Relaxed structures: Pb2CdSe2Te

In Pb2CdSe2Te, a fraction x of the Se atoms was replaced by S. Every composition used one cell of 12 atoms with 4 of these sites, and the atoms and the lattice relaxed.

Pb2CdSe2Te (Cm), relaxed in r2SCAN (our DFT code):
{"group": "Cm", "cell": {"a": 7.522, "b": 4.343, "c": 10.62, "beta": 90.03}, "sites": [["Cd", "2a", 0.5, 0.5, 0.0142], ["Pb", "2a", 0.1666, 0.5, 0.6615], ["Pb", "2a", 0.3335, 0, 0.326], ["Se", "2a", 0.1666, 0.5, 0.153], ["Se", "2a", 0.4999, 0.5, 0.4927], ["Te", "2a", 0.3333, 0, 0.8526]]}

Pb2CdSe2Te (Cm), relaxed in PBEsol (our DFT code):
{"group": "Cm", "cell": {"a": 7.438, "b": 4.295, "c": 10.455, "beta": 90.04}, "sites": [["Cd", "2a", 0.5, 0.5, 0.0144], ["Pb", "2a", 0.1666, 0.5, 0.6611], ["Pb", "2a", 0.3336, 0, 0.3256], ["Se", "2a", 0.1667, 0.5, 0.1522], ["Se", "2a", 0.4999, 0.5, 0.4929], ["Te", "2a", 0.3332, 0, 0.8537]]}

Pb2CdSe2Te (Cm), relaxed in LDA (CP2K):
{"group": "Cm", "cell": {"a": 7.362, "b": 4.25, "c": 10.302, "beta": 90.06}, "sites": [["Cd", "2a", 0, 0, 0.9844], ["Pb", "2a", 0.1664, 0.5, 0.6724], ["Pb", "2a", 0.3334, 0, 0.3401], ["Se", "2a", 0.0001, 0, 0.5077], ["Se", "2a", 0.3334, 0, 0.8458], ["Te", "2a", 0.1667, 0.5, 0.1495]]}

Pb4Cd2Se3STe2 (Cm), relaxed in PBEsol (our DFT code):
{"group": "Cm", "cell": {"a": 22.091, "b": 4.268, "c": 7.392, "beta": 109.54}, "sites": [["Cd", "2a", 0.4891, 0.5, 0.9965], ["Cd", "2a", 0.4913, 0, 0.4831], ["Pb", "2a", 0.168, 0, 0.8385], ["Pb", "2a", 0.1702, 0.5, 0.3329], ["Pb", "2a", 0.3382, 0, 0.6775], ["Pb", "2a", 0.3401, 0.5, 0.1682], ["S", "2a", 0.4235, 0, 0.0895], ["Se", "2a", 0.2541, 0.5, 0.7556], ["Se", "2a", 0.2559, 0, 0.2544], ["Se", "2a", 0.4249, 0.5, 0.5925], ["Te", "2a", 0.0723, 0.5, 0.9077], ["Te", "2a", 0.0725, 0, 0.4036]]}

Pb2CdSeSTe (Cm), relaxed in PBEsol (our DFT code):
{"group": "Cm", "cell": {"a": 21.959, "b": 4.243, "c": 7.352, "beta": 109.54}, "sites": [["Cd", "2a", 0.4875, 0.5, 0.9993], ["Cd", "2a", 0.4922, 0, 0.4802], ["Pb", "2a", 0.1686, 0, 0.8451], ["Pb", "2a", 0.1734, 0.5, 0.3297], ["Pb", "2a", 0.3367, 0.5, 0.1718], ["Pb", "2a", 0.3368, 0, 0.6682], ["S", "2a", 0.2569, 0, 0.2563], ["S", "2a", 0.4224, 0, 0.0908], ["Se", "2a", 0.2534, 0.5, 0.7541], ["Se", "2a", 0.4251, 0.5, 0.5907], ["Te", "2a", 0.071, 0.5, 0.9072], ["Te", "2a", 0.076, 0, 0.4065]]}

Pb2CdSeSTe (Cm), relaxed in GAM (VASP) (doubtful: it relaxed to a cell whose proportions differ from the given one's by over 8%):
{"group": "Cm", "cell": {"a": 24.009, "b": 4.355, "c": 7.764, "beta": 104.93}, "sites": [["Cd", "2a", 0.4751, 0.5, 0.9513], ["Cd", "2a", 0.4775, 0, 0.4288], ["Pb", "2a", 0.1614, 0, 0.8431], ["Pb", "2a", 0.164, 0.5, 0.3392], ["Pb", "2a", 0.3272, 0.5, 0.1623], ["Pb", "2a", 0.3276, 0, 0.6461], ["S", "2a", 0.2676, 0, 0.2785], ["S", "2a", 0.4339, 0, 0.0821], ["Se", "2a", 0.2626, 0.5, 0.7749], ["Se", "2a", 0.4331, 0.5, 0.58], ["Te", "2a", 0.0836, 0.5, 0.9584], ["Te", "2a", 0.0863, 0, 0.4554]]}

Pb2CdSeSTe (Cm), relaxed in LDA (CP2K):
{"group": "Cm", "cell": {"a": 21.648, "b": 4.201, "c": 7.281, "beta": 109.6}, "sites": [["Cd", "2a", 0.4868, 0.5, 0.9978], ["Cd", "2a", 0.4916, 0, 0.4805], ["Pb", "2a", 0.1692, 0, 0.8448], ["Pb", "2a", 0.1738, 0.5, 0.3306], ["Pb", "2a", 0.3357, 0, 0.6669], ["Pb", "2a", 0.3357, 0.5, 0.1708], ["S", "2a", 0.2571, 0, 0.2566], ["S", "2a", 0.4218, 0, 0.0901], ["Se", "2a", 0.2538, 0.5, 0.7547], ["Se", "2a", 0.4242, 0.5, 0.5898], ["Te", "2a", 0.0729, 0.5, 0.9093], ["Te", "2a", 0.0775, 0, 0.4081]]}

Pb4Cd2SeS3Te2 (Cm), relaxed in PBEsol (our DFT code):
{"group": "Cm", "cell": {"a": 21.87, "b": 4.216, "c": 7.295, "beta": 109.43}, "sites": [["Cd", "2a", 0.4866, 0, 0.4907], ["Cd", "2a", 0.4886, 0.5, 0.9842], ["Pb", "2a", 0.1695, 0.5, 0.3425], ["Pb", "2a", 0.172, 0, 0.832], ["Pb", "2a", 0.3379, 0, 0.6783], ["Pb", "2a", 0.3398, 0.5, 0.1659], ["S", "2a", 0.2579, 0.5, 0.7595], ["S", "2a", 0.4235, 0.5, 0.5932], ["S", "2a", 0.424, 0, 0.0883], ["Se", "2a", 0.2552, 0, 0.2542], ["Te", "2a", 0.0696, 0, 0.4029], ["Te", "2a", 0.0753, 0.5, 0.9084]]}

Pb2CdS2Te (Cm), relaxed in r2SCAN (our DFT code):
{"group": "Cm", "cell": {"a": 7.341, "b": 4.239, "c": 10.406, "beta": 90.02}, "sites": [["Cd", "2a", 0.4999, 0.5, 0.0257], ["Pb", "2a", 0.1666, 0.5, 0.6559], ["Pb", "2a", 0.3335, 0, 0.3279], ["S", "2a", 0.1666, 0.5, 0.1535], ["S", "2a", 0.5, 0.5, 0.4857], ["Te", "2a", 0.3333, 0, 0.8513]]}

Pb2CdS2Te (Cm), relaxed in PBEsol (our DFT code):
{"group": "Cm", "cell": {"a": 7.259, "b": 4.193, "c": 10.239, "beta": 90.02}, "sites": [["Cd", "2a", 0.4999, 0.5, 0.025], ["Pb", "2a", 0.1667, 0.5, 0.6542], ["Pb", "2a", 0.3336, 0, 0.3265], ["S", "2a", 0.1667, 0.5, 0.1542], ["S", "2a", 0.4999, 0.5, 0.4869], ["Te", "2a", 0.3332, 0, 0.8531]]}

Pb2CdS2Te (Cm), relaxed in LDA (CP2K):
{"group": "Cm", "cell": {"a": 7.195, "b": 4.155, "c": 10.086, "beta": 90.04}, "sites": [["Cd", "2a", 0.4999, 0.5, 0.0263], ["Pb", "2a", 0.1668, 0.5, 0.6536], ["Pb", "2a", 0.3335, 0, 0.3289], ["S", "2a", 0.1666, 0.5, 0.1553], ["S", "2a", 0.4998, 0.5, 0.4862], ["Te", "2a", 0.3334, 0, 0.8497]]}
